Relaxed structures: La5Se4S

In La5Se4S, every La atom was replaced by Y, Nd or Lu. Each began in the structure of La5Se4S, and the atoms and the lattice relaxed within its symmetry.

La5Se4S (I4/mmm), relaxed in PBEsol:
{"group": "I4/mmm", "cell": {"a": 4.225, "c": 29.927}, "sites": [["La", "2a", 0, 0, 0], ["La", "4e", 0, 0, 0.2006], ["La", "4e", 0, 0, 0.4031], ["S", "2b", 0, 0, 0.5], ["Se", "4e", 0, 0, 0.1], ["Se", "4e", 0, 0, 0.3015]]}

Y5Se4S (I4/mmm), relaxed in PBEsol:
{"group": "I4/mmm", "cell": {"a": 3.984, "c": 28.365}, "sites": [["S", "2b", 0, 0, 0.5], ["Se", "4e", 0, 0, 0.101], ["Se", "4e", 0, 0, 0.3038], ["Y", "2a", 0, 0, 0], ["Y", "4e", 0, 0, 0.2036], ["Y", "4e", 0, 0, 0.4057]]}

Lu5Se4S (I4/mmm), relaxed in PBEsol:
{"group": "I4/mmm", "cell": {"a": 3.862, "c": 28.057}, "sites": [["Lu", "2a", 0, 0, 0], ["Lu", "4e", 0, 0, 0.2078], ["Lu", "4e", 0, 0, 0.409], ["S", "2b", 0, 0, 0.5], ["Se", "4e", 0, 0, 0.1022], ["Se", "4e", 0, 0, 0.307]]}

Y5Se4S (I4/mmm), held on the lattice of La5Se4S, relaxed in r2SCAN:
{"group": "I4/mmm", "cell": {"a": 4.287, "c": 30.369}, "sites": [["S", "2b", 0, 0, 0.5], ["Se", "4e", 0, 0, 0.0991], ["Se", "4e", 0, 0, 0.3056], ["Y", "2a", 0, 0, 0], ["Y", "4e", 0, 0, 0.2081], ["Y", "4e", 0, 0, 0.4095]]}

Y5Se4S (I4/mmm), held on the lattice of La5Se4S, relaxed in PBEsol:
{"group": "I4/mmm", "cell": {"a": 4.225, "c": 29.928}, "sites": [["S", "2b", 0, 0, 0.5], ["Se", "4e", 0, 0, 0.0999], ["Se", "4e", 0, 0, 0.3039], ["Y", "2a", 0, 0, 0], ["Y", "4e", 0, 0, 0.2051], ["Y", "4e", 0, 0, 0.4084]]}
